Relaxed structures from a DFT study of interstitial Ti in RuSi (P213)

They can include metastable forms and reference structures, such as a clean host or a free molecule. Learned potentials proposed many of the starting structures, and made any amorphous part.

A periodic cell (Ru36Si36Ti, charge +4), relaxed in r2SCAN:
73
Lattice="0 -4.7051 -9.4102 -9.4102 0 4.7051 -4.7051 9.4102 0" pbc="T T T"
Ru -5.18 2.944 -7.711
Si -2.73 -2.735 -7.493
Si -2.696 1.678 -7.262
Si -5.113 0.426 -6.653
Si -5.107 -4.21 -6.637
Ru -7.599 -0.369 -6.581
Si -5.102 5.169 -6.648
Ru -2.901 -0.566 -6.468
Ru -7.546 4.183 -6.542
Ru -6.644 -2.608 -5.429
Ru -1.732 -2.867 -5.284
Ru -11.187 1.809 -5.272
Ru -6.429 1.853 -5.31
Si -9.012 -1.761 -5.155
Si -4.284 -1.973 -5.122
Si -8.991 2.836 -5.126
Si -4.227 2.768 -5.104
Si -6.39 4.259 -4.406
Si -11.315 -0.392 -4.321
Si -1.932 -0.401 -4.264
Si -6.602 -0.343 -4.296
Ru -8.805 0.637 -4.171
Ru -8.524 5.171 -4.18
Ru -8.856 -3.989 -4.128
Ru -4.139 0.549 -4.131
Ti -10.808 5.063 -4.146
Ru -4.116 5.289 -4.149
Si -12.414 3.401 -3.979
Ru -5.236 -1.878 -2.907
Ru -9.96 -1.708 -2.902
Ru -9.944 2.898 -2.85
Ru -5.225 2.893 -2.906
Ru -5.24 7.628 -2.93
Si -7.44 1.973 -2.77
Si -2.749 1.959 -2.763
Si -7.46 6.695 -2.758
Si -7.536 -2.623 -2.733
Si -5.132 5.07 -1.964
Si -5.112 0.4 -1.94
Si -9.747 0.474 -1.923
Ru -7.557 -0.479 -1.806
Ru -2.883 -0.524 -1.785
Ru -7.56 4.145 -1.756
Ru -12.283 4.19 -1.759
Ru -2.884 4.178 -1.804
Si -9.717 5.133 -1.816
Si -4.432 7.26 -0.747
Ru -6.448 1.809 -0.558
Ru -1.772 1.852 -0.559
Ru -6.547 6.487 -0.581
Ru -11.17 1.793 -0.479
Ru -11.21 6.555 -0.542
Si -8.951 -1.882 -0.423
Si -8.961 2.772 -0.418
Si -4.246 2.786 -0.424
Si -9.002 7.529 -0.412
Si -6.619 -0.375 0.434
Si -11.313 4.339 0.45
Si -6.638 4.32 0.436
Si -6.606 9.048 0.4
Ru -8.871 5.322 0.536
Ru -4.114 5.263 0.547
Ru -8.814 0.572 0.572
Ru -4.109 0.583 0.565
Si -7.486 2.073 1.8
Ru -9.936 2.944 1.792
Ru -5.231 2.948 1.762
Ru -9.959 7.672 1.812
Si -12.155 6.701 1.916
Si -7.438 6.697 1.889
Si -9.82 5.166 2.736
Si -9.79 0.467 2.772
Ru -12.297 8.915 3.012

A periodic cell (Ru36Si36Ti, charge +2), relaxed in r2SCAN:
73
Lattice="0 -4.7051 -9.4102 -9.4102 0 4.7051 -4.7051 9.4102 0" pbc="T T T"
Ru -5.212 2.891 -7.694
Si -2.772 -2.727 -7.512
Si -5.109 -4.295 -6.693
Si -5.103 0.424 -6.667
Ru -7.526 4.141 -6.7
Si -5.149 5.138 -6.722
Ru -7.6 -0.556 -6.538
Ru -2.901 -0.509 -6.52
Ru -1.775 -2.867 -5.332
Ru -11.238 1.784 -5.35
Ru -6.478 1.81 -5.327
Si -8.982 2.755 -5.296
Ru -6.462 -2.9 -5.185
Si -4.299 2.805 -5.173
Si -9.001 -1.904 -5.15
Si -4.25 -1.926 -5.069
Si -6.512 4.261 -4.464
Ru -8.682 5.067 -4.452
Si -11.39 4.236 -4.392
Si -11.353 -0.389 -4.325
Si -6.672 -0.35 -4.349
Si -1.895 -0.369 -4.326
Ru -8.858 -4.116 -4.179
Ru -8.866 0.593 -4.237
Ru -4.068 0.659 -4.187
Ru -4.209 5.304 -4.173
Ru -10.009 2.871 -3.07
Ru -9.978 -1.749 -2.95
Ru -5.262 -1.452 -2.856
Ru -5.294 2.934 -2.928
Si -7.514 6.676 -2.855
Ru -5.286 7.612 -2.935
Si -7.571 -2.598 -2.82
Si -12.213 1.932 -2.818
Si -7.491 1.964 -2.813
Si -2.749 1.969 -2.771
Ti -9.958 5.661 -2.714
Si -9.857 0.458 -2.021
Si -5.173 5.126 -1.971
Si -4.997 0.634 -1.915
Ru -2.859 -0.502 -1.814
Ru -7.666 -0.444 -1.828
Ru -12.329 4.189 -1.827
Ru -7.718 4.154 -1.847
Ru -2.941 4.167 -1.806
Si -10.116 4.019 -1.072
Ru -1.798 1.833 -0.572
Ru -11.109 1.869 -0.597
Ru -6.529 6.494 -0.608
Ru -11.275 6.561 -0.594
Ru -6.481 1.849 -0.54
Si -9.013 7.491 -0.502
Si -4.307 7.457 -0.484
Si -9.004 -1.877 -0.44
Si -4.282 2.818 -0.382
Si -8.651 2.649 -0.14
Si -6.618 -0.406 0.347
Si -6.623 4.315 0.389
Si -6.616 9.021 0.374
Ru -4.138 0.599 0.516
Ru -8.873 5.274 0.532
Ru -4.159 5.254 0.511
Ru -8.822 0.523 0.592
Si -11.528 4.408 0.654
Ru -9.97 7.633 1.72
Ru -9.975 2.928 1.816
Ru -5.261 2.915 1.812
Si -7.418 6.636 1.862
Si -12.212 6.718 1.877
Si -7.426 1.892 2.028
Si -9.843 0.399 2.79
Si -9.797 5.148 2.751
Ru -12.317 8.876 2.882

A periodic cell (Ru36Si36Ti, charge +3, atomic moments summing to 0.9 μB), relaxed in r2SCAN:
73
Lattice="0 -4.7051 -9.4102 -9.4102 0 4.7051 -4.7051 9.4102 0" pbc="T T T"
Ru -5.175 2.937 -7.715
Si -2.73 -2.734 -7.492
Si -2.696 1.682 -7.262
Si -5.114 0.426 -6.655
Si -5.099 -4.216 -6.624
Ru -7.603 -0.366 -6.586
Si -5.103 5.164 -6.647
Ru -2.902 -0.566 -6.467
Ru -7.537 4.183 -6.548
Ru -6.653 -2.6 -5.432
Ru -1.733 -2.87 -5.285
Ru -11.18 1.805 -5.268
Ru -6.428 1.855 -5.306
Si -9.011 -1.765 -5.154
Si -4.289 -1.978 -5.124
Si -8.985 2.841 -5.122
Si -4.227 2.769 -5.104
Si -6.395 4.255 -4.404
Si -11.312 -0.395 -4.323
Si -1.937 -0.404 -4.264
Si -6.604 -0.344 -4.301
Ru -8.802 0.637 -4.168
Ru -8.525 5.164 -4.175
Ru -8.859 -3.989 -4.126
Ru -4.139 0.55 -4.13
Ti -10.808 5.077 -4.147
Ru -4.117 5.29 -4.148
Si -12.409 3.406 -3.985
Ru -5.239 -1.877 -2.909
Ru -9.962 -1.706 -2.901
Ru -9.947 2.902 -2.853
Ru -5.221 2.888 -2.904
Ru -5.245 7.624 -2.931
Si -7.441 1.976 -2.769
Si -2.751 1.961 -2.762
Si -7.461 6.694 -2.759
Si -7.533 -2.63 -2.727
Si -5.132 5.069 -1.962
Si -5.111 0.394 -1.938
Si -9.751 0.471 -1.922
Ru -7.564 -0.482 -1.801
Ru -2.88 -0.523 -1.783
Ru -7.559 4.144 -1.758
Ru -12.278 4.194 -1.76
Ru -2.881 4.181 -1.806
Si -9.717 5.14 -1.822
Si -4.429 7.261 -0.749
Ru -6.448 1.81 -0.558
Ru -1.773 1.853 -0.561
Ru -6.545 6.489 -0.581
Ru -11.171 1.79 -0.478
Ru -11.212 6.557 -0.535
Si -8.954 -1.885 -0.42
Si -8.962 2.774 -0.417
Si -4.246 2.786 -0.425
Si -9.001 7.53 -0.412
Si -6.617 -0.371 0.434
Si -11.312 4.343 0.447
Si -6.639 4.319 0.433
Si -6.61 9.049 0.402
Ru -8.87 5.321 0.531
Ru -4.111 5.262 0.545
Ru -8.816 0.572 0.575
Ru -4.111 0.586 0.565
Si -7.489 2.074 1.801
Ru -9.939 2.946 1.79
Ru -5.232 2.949 1.761
Ru -9.954 7.674 1.813
Si -12.146 6.7 1.916
Si -7.44 6.697 1.889
Si -9.819 5.17 2.73
Si -9.793 0.46 2.776
Ru -12.297 8.91 3.008

A periodic cell (Ru36Si36Ti, charge +2), relaxed in r2SCAN:
73
Lattice="0 -4.7051 -9.4102 -9.4102 0 4.7051 -4.7051 9.4102 0" pbc="T T T"
Ru -5.294 2.873 -7.591
Si -2.862 -2.812 -7.41
Si -2.825 1.921 -7.435
Si -5.145 -4.376 -6.604
Si -5.165 0.354 -6.608
Si -5.132 5.082 -6.646
Ru -2.954 -0.604 -6.461
Ru -7.639 4.09 -6.478
Ru -7.683 -0.655 -6.344
Ru -1.827 -2.992 -5.25
Ru -11.218 1.738 -5.214
Ru -6.55 1.726 -5.238
Ru -6.377 -2.993 -5.133
Si -4.247 -1.987 -5.054
Si -9.011 2.706 -5.093
Si -4.319 2.711 -5.137
Si -9.25 -1.823 -4.984
Si -1.967 -0.47 -4.261
Si -6.647 4.22 -4.297
Ru -8.885 -4.123 -4.217
Si -6.654 -0.472 -4.19
Si -11.406 -0.429 -4.216
Si -11.368 4.232 -4.229
Ru -4.14 5.208 -4.164
Ru -8.891 0.505 -4.059
Ru -4.2 0.485 -4.134
Ru -8.835 5.191 -4.11
Ru -5.279 7.52 -2.955
Ru -10.006 2.857 -2.899
Ru -5.266 2.866 -2.935
Ru -5.272 -1.891 -2.844
Ru -10.017 -1.84 -2.807
Si -7.466 1.904 -2.797
Si -7.49 6.589 -2.785
Si -7.484 -2.841 -2.699
Si -2.878 1.902 -2.72
Si -5.145 5.113 -1.998
Si -5.166 0.329 -1.938
Si -9.83 5.08 -1.928
Ru -2.985 -0.578 -1.799
Si -9.835 0.344 -1.843
Ti -0.714 0.282 -1.829
Ru -12.329 4.144 -1.792
Ru -7.605 4.109 -1.815
Ru -2.969 4.145 -1.762
Ru -7.61 -0.617 -1.728
Ru -6.48 1.758 -0.632
Si -9.251 2.776 -0.624
Ru -6.514 6.557 -0.566
Ru -11.301 1.725 -0.529
Ru -11.167 6.415 -0.502
Si -9.009 -2.012 -0.419
Ru -1.995 1.854 -0.41
Si -4.317 2.723 -0.383
Si -8.986 7.385 -0.357
Si -4.311 7.471 -0.394
Si -6.374 4.422 0.206
Si -11.384 4.229 0.438
Si -6.627 -0.43 0.466
Si -6.722 8.973 0.478
Ru -4.243 0.488 0.618
Ru -8.804 0.619 0.588
Ru -8.776 5.076 0.606
Ru -4.172 5.254 0.577
Si -7.717 2.816 1.067
Ru -5.367 2.886 1.789
Ru -9.963 7.493 1.839
Ru -10.068 2.829 1.913
Si -12.174 6.538 1.951
Si -7.499 6.596 1.966
Si -9.871 5.084 2.823
Si -8.064 1.552 2.85
Ru -12.272 8.728 2.938

A periodic cell (Ru80Si80Ti, charge +2), relaxed in r2SCAN:
161
Lattice="4.7051 9.4102 9.4102 9.4102 -4.7051 9.4102 4.7051 9.4102 -9.4102" pbc="T T T"
Ru 6.503 8.886 -6.529
Si 5.149 7.527 -5.121
Si 7.464 9.002 -4.303
Si 7.466 13.699 -4.288
Ru 5.294 5.301 -4.165
Ru 5.261 9.975 -4.151
Ru 4.138 7.621 -2.906
Ru 8.833 7.635 -2.916
Ru 8.848 12.332 -2.907
Si 6.633 6.674 -2.761
Si 6.638 11.354 -2.777
Si 8.93 5.123 -1.951
Si 8.97 9.845 -1.95
Si 4.284 5.121 -1.932
Si 9.005 14.538 -1.945
Ru 6.475 4.154 -1.795
Ru 6.478 8.863 -1.785
Ru 11.159 8.892 -1.781
Ru 7.591 6.512 -0.565
Ru 7.601 11.213 -0.569
Ru 3.08 1.78 -0.421
Ru 12.145 6.608 -0.428
Si 5.107 7.467 -0.415
Si 9.771 7.496 -0.404
Si 9.818 12.188 -0.442
Si 5.21 2.782 -0.35
Si 7.47 4.302 0.42
Si 12.113 4.317 0.428
Si 7.45 9.009 0.415
Si 7.466 13.725 0.38
Ru 0.547 0.662 0.471
Si 2.788 4.302 0.509
Si 12.124 9.038 0.466
Ru 9.982 14.718 0.517
Ru 5.268 5.266 0.58
Ru 9.895 5.258 0.584
Ru 5.251 9.979 0.566
Ru 9.948 9.997 0.562
Ru 8.864 12.375 1.74
Ru 8.848 17.075 1.742
Ru 8.846 2.902 1.794
Ru 4.144 7.619 1.793
Ru 8.813 7.627 1.794
Ru 4.191 2.912 1.859
Ru 13.524 7.653 1.876
Si 6.665 11.369 1.872
Si 11.331 11.378 1.934
Si 11.353 16.082 1.919
Si 1.964 1.937 1.96
Si 6.664 1.932 1.981
Si 11.288 6.644 1.979
Si 6.628 6.651 1.956
Si 13.702 5.159 2.734
Si 9.005 9.811 2.74
Si 9.015 14.605 2.678
Si 4.308 0.419 2.787
Si 4.317 5.12 2.794
Si 8.971 5.105 2.787
Si 13.702 9.848 2.805
Ru 6.526 4.141 2.935
Ru 11.183 4.164 2.898
Ru 6.484 8.869 2.937
Ru 11.176 8.853 2.937
Ru 11.196 13.589 2.897
Ru 7.66 11.236 4.038
Ru 12.357 1.892 4.105
Ru 12.297 11.213 4.138
Ru 12.317 15.93 4.131
Ru 2.917 1.792 4.163
Ru 7.665 1.766 4.167
Ru 7.618 6.503 4.152
Ru 12.308 6.49 4.159
Si 9.865 2.736 4.297
Si 5.132 2.773 4.306
Si 5.128 7.451 4.271
Si 9.815 7.465 4.3
Si 14.517 7.473 4.297
Si 9.858 12.182 4.266
Si 14.51 12.18 4.285
Si 7.776 13.874 4.868
Si 7.455 -0.41 5.146
Si 7.499 4.278 5.129
Si 12.173 4.295 5.117
Si 12.155 9.007 5.13
Si 7.496 9.057 5.13
Si 12.185 13.718 5.098
Ru 10.071 0.438 5.26
Ru 5.267 0.578 5.267
Ru 5.28 5.245 5.263
Ru 9.967 5.251 5.274
Ru 9.947 9.993 5.274
Ru 14.658 9.977 5.254
Ru 5.305 10.092 5.285
Ru 14.647 14.678 5.259
Si 6.425 12.291 5.761
Ru 8.888 2.871 6.504
Ru 4.138 7.576 6.459
Ru 8.86 7.618 6.495
Ru 13.544 7.625 6.487
Ru 13.52 12.32 6.48
Ru 8.786 12.366 6.452
Ru 8.774 -1.828 6.599
Si 6.653 1.936 6.649
Si 6.68 6.588 6.629
Si 11.336 6.649 6.638
Si 16.032 11.328 6.625
Si 11.323 11.362 6.647
Si 6.553 -2.757 6.686
Si 11.351 1.932 6.656
Si 8.978 0.442 7.489
Si 9.007 5.1 7.473
Si 13.689 5.123 7.462
Si 9.001 9.835 7.474
Si 13.687 9.831 7.457
Ru 6.512 4.137 7.604
Ru 11.202 4.134 7.63
Ru 6.565 8.773 7.624
Ru 11.196 8.861 7.613
Ru 15.894 8.854 7.601
Si 6.09 11.02 7.555
Ru 15.838 13.563 7.593
Ru 11.171 -0.595 7.764
Ru 7.654 6.484 8.846
Ru 12.315 6.495 8.835
Ru 12.321 11.209 8.844
Ru 17.005 11.214 8.829
Ru 7.615 1.803 8.865
Ru 12.31 1.778 8.863
Si 9.822 2.776 9.013
Si 5.093 7.501 8.953
Si 9.84 7.475 8.999
Si 14.52 7.469 8.963
Si 14.5 12.182 8.996
Si 9.587 -1.756 9.108
Si 7.472 4.299 9.82
Si 12.179 4.294 9.829
Si 12.189 9 9.802
Si 7.501 8.982 9.858
Ru 14.66 9.984 9.943
Ru 9.945 0.585 10.014
Ru 9.982 5.267 9.98
Ru 10.035 9.965 10.02
Ru 8.836 2.931 11.209
Ru 8.866 7.62 11.208
Ru 13.544 7.617 11.167
Si 11.331 6.648 11.343
Si 16.053 11.39 11.294
Si 11.352 1.945 11.362
Si 13.707 9.851 12.14
Si 8.995 5.131 12.179
Si 13.687 5.099 12.183
Ru 15.931 8.883 12.246
Ru 11.206 -0.571 12.336
Ru 11.197 4.137 12.335
Ru 11.21 8.843 12.346
Ru 12.326 1.779 13.546
Si 14.307 7.559 13.463
Ru 12.283 6.485 13.553
Si 9.81 7.484 13.704
Si 12.167 4.284 14.534
Ti 13.428 5.061 16.949

A periodic cell (Ru36Si36Ti, charge +2), relaxed in HSE06:
73
Lattice="0 -4.7051 -9.4102 -9.4102 0 4.7051 -4.7051 9.4102 0" pbc="T T T"
Ru -5.311 2.876 -7.604
Si -2.85 -2.812 -7.412
Si -5.127 5.08 -6.658
Si -5.14 -4.376 -6.602
Si -5.155 0.351 -6.606
Ru -7.653 4.073 -6.465
Ru -7.696 -0.674 -6.358
Ru -2.971 -0.625 -6.448
Ru -1.812 -2.998 -5.269
Ru -11.203 1.724 -5.226
Ru -6.535 1.709 -5.241
Ru -6.366 -3.002 -5.136
Si -9.013 2.699 -5.082
Si -4.323 2.707 -5.136
Si -4.254 -1.996 -5.049
Si -9.244 -1.825 -4.977
Si -1.975 -0.467 -4.273
Si -6.65 4.228 -4.304
Ru -8.886 -4.1 -4.236
Si -6.66 -0.479 -4.203
Si -11.42 -0.426 -4.22
Si -11.372 4.238 -4.231
Ru -4.137 5.23 -4.15
Ru -4.191 0.496 -4.112
Ru -8.822 5.2 -4.096
Ru -8.875 0.506 -4.049
Ru -5.314 7.536 -2.951
Ru -5.275 -1.874 -2.856
Ru -10.011 2.873 -2.905
Ru -5.28 2.878 -2.943
Ru -10.03 -1.821 -2.826
Si -7.463 1.902 -2.786
Si -7.495 6.592 -2.776
Si -7.477 -2.842 -2.697
Si -12.231 1.933 -2.725
Si -2.873 1.915 -2.724
Si -5.141 5.11 -2.009
Si -5.16 0.326 -1.935
Si -9.834 5.082 -1.937
Ru -2.986 -0.59 -1.771
Si -9.832 0.342 -1.85
Ti -0.698 0.288 -1.835
Ru -12.344 4.15 -1.778
Ru -7.619 4.097 -1.793
Ru -2.986 4.138 -1.754
Ru -7.624 -0.635 -1.719
Ru -6.473 1.747 -0.635
Si -9.266 2.759 -0.63
Ru -6.502 6.532 -0.577
Ru -11.305 1.712 -0.541
Ru -11.154 6.405 -0.509
Si -9.02 -2.007 -0.406
Ru -1.995 1.842 -0.431
Si -4.316 2.709 -0.393
Si -8.992 7.381 -0.354
Si -4.315 7.462 -0.393
Si -6.37 4.432 0.216
Si -11.403 4.232 0.435
Si -6.632 -0.425 0.463
Si -6.721 8.971 0.477
Ru -4.224 0.495 0.63
Ru -8.795 0.623 0.598
Ru -8.77 5.092 0.62
Ru -4.158 5.267 0.595
Si -7.713 2.812 1.058
Ru -5.365 2.896 1.767
Ru -9.972 7.513 1.824
Ru -10.059 2.854 1.907
Si -12.169 6.549 1.955
Si -7.49 6.598 1.976
Si -9.868 5.083 2.82
Si -8.035 1.539 2.852
Ru -12.277 8.717 2.957

A periodic cell (Ru36Si36Ti, charge +4), relaxed in HSE06:
73
Lattice="0 -4.7051 -9.4102 -9.4102 0 4.7051 -4.7051 9.4102 0" pbc="T T T"
Ru -5.38 2.991 -7.638
Si -2.727 -2.718 -7.493
Si -5.1 -4.229 -6.698
Si -5.098 0.485 -6.659
Si -5.108 5.172 -6.637
Ru -7.593 -0.478 -6.512
Ru -2.861 -0.532 -6.512
Ru -7.623 4.205 -6.486
Ru -1.749 -2.867 -5.308
Ru -6.427 -2.767 -5.342
Ru -6.458 1.854 -5.277
Ru -11.127 1.871 -5.2
Si -8.965 -1.841 -5.132
Si -4.246 -1.838 -5.117
Si -8.92 2.796 -5.092
Si -4.266 2.801 -5.104
Si -11.298 -0.385 -4.316
Si -6.595 -0.351 -4.312
Si -1.946 -0.38 -4.289
Si -6.56 4.328 -4.324
Ti -10.963 4.561 -4.267
Ru -8.722 5.322 -4.157
Ru -4.107 5.301 -4.152
Ru -8.815 -4.07 -4.14
Ru -8.773 0.6 -4.119
Ru -4.104 0.619 -4.145
Si -12.744 3.129 -3.895
Ru -5.256 7.659 -3.018
Ru -5.225 -1.756 -2.927
Ru -9.933 -1.739 -2.925
Ru -5.226 2.946 -2.922
Si -7.43 -2.699 -2.793
Si -7.408 1.976 -2.758
Ru -9.818 2.885 -2.813
Si -7.472 6.731 -2.79
Si -2.744 2.008 -2.747
Si -11.816 1.624 -2.584
Si -5.126 5.103 -1.963
Si -9.679 0.407 -1.872
Si -5.083 0.444 -1.947
Si -9.725 5.15 -1.899
Ru -7.547 -0.542 -1.775
Ru -2.893 -0.505 -1.79
Ru -12.279 4.103 -1.815
Ru -7.556 4.167 -1.763
Ru -2.885 4.223 -1.765
Si -4.639 7.481 -0.851
Ru -6.441 1.823 -0.574
Ru -1.745 1.841 -0.565
Ru -11.177 6.495 -0.595
Ru -6.579 6.497 -0.609
Si -8.938 -1.93 -0.457
Ru -11.11 1.782 -0.465
Si -8.921 2.816 -0.365
Si -4.26 2.82 -0.426
Si -9.004 7.515 -0.423
Si -6.604 -0.361 0.412
Si -11.316 4.319 0.417
Si -6.644 4.332 0.423
Si -6.683 9.079 0.409
Ru -8.775 0.616 0.587
Ru -4.119 0.631 0.56
Ru -8.844 5.304 0.558
Ru -4.109 5.443 0.562
Ru -5.218 3.021 1.744
Ru -9.945 2.974 1.808
Ru -9.969 7.662 1.777
Si -7.42 2.045 1.892
Si -12.118 6.656 1.934
Si -7.535 6.692 1.961
Si -9.802 0.5 2.724
Si -9.786 5.167 2.767
Ru -12.315 8.876 2.94

A periodic cell (Ru36Si36Ti, charge +3, net moment 1 μB), relaxed in HSE06:
73
Lattice="0 -4.7051 -9.4102 -9.4102 0 4.7051 -4.7051 9.4102 0" pbc="T T T"
Ru -5.394 2.972 -7.632
Si -2.731 -2.712 -7.495
Si -5.12 -4.228 -6.698
Si -5.097 0.492 -6.671
Si -5.116 5.161 -6.641
Ru -7.597 -0.475 -6.518
Ru -2.863 -0.526 -6.512
Ru -7.632 4.2 -6.482
Ru -1.754 -2.873 -5.32
Ru -6.394 -2.719 -5.345
Ru -6.458 1.851 -5.271
Ru -11.106 1.854 -5.199
Si -8.946 -1.854 -5.124
Si -4.232 -1.828 -5.096
Si -8.914 2.788 -5.086
Si -4.263 2.798 -5.104
Si -11.298 -0.387 -4.318
Si -6.582 -0.361 -4.316
Si -1.941 -0.376 -4.293
Si -6.562 4.326 -4.321
Ti -10.97 4.578 -4.284
Ru -4.105 5.298 -4.152
Ru -8.861 -4.078 -4.135
Ru -8.759 0.598 -4.109
Ru -4.101 0.62 -4.143
Ru -8.715 5.321 -4.148
Si -12.744 3.126 -3.911
Ru -5.287 7.648 -3.017
Ru -9.934 -1.732 -2.928
Ru -5.222 -1.749 -2.893
Ru -5.22 2.948 -2.92
Si -7.434 -2.697 -2.816
Si -7.402 1.974 -2.755
Ru -9.812 2.892 -2.818
Si -7.48 6.736 -2.789
Si -2.74 2.005 -2.747
Si -11.801 1.617 -2.606
Si -5.12 5.115 -1.958
Si -9.674 0.407 -1.868
Si -5.077 0.444 -1.941
Si -9.72 5.153 -1.906
Ru -7.547 -0.548 -1.766
Ru -2.889 -0.502 -1.778
Ru -12.286 4.098 -1.825
Ru -7.551 4.163 -1.761
Ru -2.886 4.223 -1.765
Si -4.688 7.555 -0.841
Ru -6.44 1.82 -0.577
Ru -1.747 1.847 -0.567
Ru -11.181 6.486 -0.598
Ru -6.586 6.492 -0.611
Si -8.945 -1.933 -0.453
Ru -11.11 1.785 -0.475
Si -8.919 2.81 -0.369
Si -4.263 2.822 -0.432
Si -9.007 7.51 -0.425
Si -6.607 -0.368 0.421
Si -11.32 4.314 0.408
Si -6.642 4.336 0.422
Si -6.685 9.087 0.426
Ru -8.772 0.616 0.595
Ru -4.122 0.629 0.567
Ru -8.845 5.296 0.551
Ru -4.103 5.456 0.553
Ru -5.218 3.025 1.731
Ru -9.947 2.973 1.803
Ru -9.964 7.649 1.768
Si -7.411 2.041 1.899
Si -12.123 6.65 1.944
Si -7.545 6.688 1.964
Si -9.79 0.5 2.728
Si -9.788 5.166 2.761
Ru -12.29 8.845 2.945

A periodic cell (Ru36Si36Ti, charge +2), relaxed in DD-RSH-CAM:
73
Lattice="0 -4.7051 -9.4102 -9.4102 0 4.7051 -4.7051 9.4102 0" pbc="T T T"
Ru -5.301 2.872 -7.598
Si -2.856 -2.814 -7.409
Si -2.821 1.927 -7.433
Si -5.13 5.078 -6.651
Si -5.145 -4.377 -6.603
Si -5.163 0.351 -6.608
Ru -2.966 -0.616 -6.454
Ru -7.65 4.081 -6.471
Ru -7.689 -0.669 -6.347
Ru -1.818 -2.994 -5.261
Ru -11.208 1.727 -5.224
Ru -6.543 1.72 -5.24
Ru -6.367 -3.001 -5.131
Si -4.252 -1.993 -5.053
Si -9.015 2.704 -5.088
Si -4.322 2.709 -5.135
Si -9.245 -1.824 -4.972
Si -1.972 -0.467 -4.268
Si -6.65 4.225 -4.302
Ru -8.886 -4.116 -4.22
Si -6.66 -0.475 -4.197
Si -11.414 -0.426 -4.217
Si -11.372 4.233 -4.231
Ru -4.136 5.219 -4.161
Ru -8.884 0.51 -4.054
Ru -4.198 0.491 -4.124
Ru -8.828 5.198 -4.104
Ru -5.294 7.531 -2.954
Ru -5.276 -1.881 -2.855
Ru -10.011 2.868 -2.903
Ru -5.273 2.871 -2.94
Ru -10.023 -1.832 -2.812
Si -7.464 1.906 -2.79
Si -7.49 6.593 -2.782
Si -7.479 -2.839 -2.698
Si -2.875 1.91 -2.723
Si -5.141 5.114 -2.01
Si -5.163 0.326 -1.938
Si -9.831 5.084 -1.936
Ru -2.983 -0.58 -1.788
Si -9.834 0.342 -1.848
Ti -0.71 0.282 -1.829
Ru -12.336 4.145 -1.781
Ru -7.612 4.106 -1.803
Ru -2.979 4.143 -1.755
Ru -7.62 -0.624 -1.721
Ru -6.472 1.755 -0.635
Si -9.263 2.769 -0.63
Ru -6.506 6.547 -0.571
Ru -11.303 1.717 -0.54
Ru -11.159 6.409 -0.506
Si -9.014 -2.01 -0.411
Ru -1.988 1.848 -0.42
Si -4.314 2.716 -0.388
Si -8.989 7.384 -0.357
Si -4.313 7.464 -0.392
Si -6.369 4.432 0.206
Si -11.393 4.23 0.437
Si -6.634 -0.425 0.466
Si -6.724 8.97 0.479
Ru -4.236 0.491 0.627
Ru -8.805 0.625 0.595
Ru -8.773 5.083 0.607
Ru -4.166 5.263 0.586
Si -7.712 2.814 1.066
Ru -5.362 2.892 1.773
Ru -9.966 7.502 1.829
Ru -10.065 2.832 1.913
Si -12.172 6.546 1.952
Si -7.494 6.595 1.971
Si -9.868 5.081 2.819
Si -8.043 1.54 2.859
Ru -12.281 8.721 2.953

A periodic cell (Ru36Si36Ti, charge +4), relaxed in DD-RSH-CAM:
73
Lattice="0 -4.7051 -9.4102 -9.4102 0 4.7051 -4.7051 9.4102 0" pbc="T T T"
Ru -5.373 2.977 -7.63
Si -2.729 -2.722 -7.492
Si -5.102 -4.238 -6.686
Si -5.098 0.483 -6.66
Si -5.106 5.167 -6.638
Ru -7.592 -0.467 -6.517
Ru -2.858 -0.532 -6.513
Ru -7.612 4.208 -6.489
Ru -1.748 -2.867 -5.302
Ru -6.442 -2.764 -5.34
Ru -6.464 1.857 -5.274
Ru -11.127 1.87 -5.198
Si -8.972 -1.83 -5.132
Si -4.251 -1.841 -5.123
Si -8.922 2.8 -5.091
Si -4.264 2.804 -5.112
Si -11.304 -0.385 -4.31
Si -6.591 -0.351 -4.308
Si -1.949 -0.38 -4.289
Si -6.55 4.325 -4.321
Ti -10.951 4.59 -4.251
Ru -4.114 0.615 -4.154
Ru -8.71 5.316 -4.166
Ru -4.11 5.297 -4.157
Ru -8.827 -4.067 -4.148
Ru -8.778 0.597 -4.122
Si -12.736 3.139 -3.912
Ru -5.249 7.655 -3.023
Ru -5.218 -1.771 -2.917
Ru -9.93 -1.745 -2.92
Ru -5.217 2.937 -2.916
Si -7.436 -2.701 -2.791
Si -7.408 1.974 -2.761
Si -2.747 2.006 -2.751
Ru -9.811 2.884 -2.81
Si -7.469 6.729 -2.789
Si -11.823 1.629 -2.584
Si -5.126 5.104 -1.961
Si -9.684 0.408 -1.871
Si -5.084 0.44 -1.947
Si -9.725 5.156 -1.892
Ru -7.54 -0.535 -1.781
Ru -2.884 -0.499 -1.794
Ru -12.269 4.114 -1.823
Ru -7.552 4.175 -1.77
Ru -2.88 4.228 -1.772
Si -4.657 7.492 -0.853
Ru -6.444 1.827 -0.571
Ru -1.755 1.849 -0.557
Ru -11.182 6.502 -0.585
Ru -6.592 6.497 -0.6
Si -8.93 -1.929 -0.462
Ru -11.118 1.787 -0.46
Si -8.921 2.817 -0.364
Si -4.256 2.818 -0.428
Si -9.002 7.515 -0.425
Si -6.601 -0.361 0.415
Si -11.318 4.314 0.418
Si -6.639 4.328 0.424
Si -6.677 9.076 0.414
Ru -4.12 5.438 0.549
Ru -8.778 0.613 0.582
Ru -4.122 0.622 0.559
Ru -8.851 5.296 0.552
Ru -5.213 3.013 1.747
Ru -9.943 2.967 1.811
Ru -9.965 7.654 1.782
Si -7.418 2.043 1.887
Si -12.123 6.656 1.939
Si -7.536 6.69 1.956
Si -9.804 0.506 2.726
Si -9.792 5.162 2.766
Ru -12.307 8.88 2.938
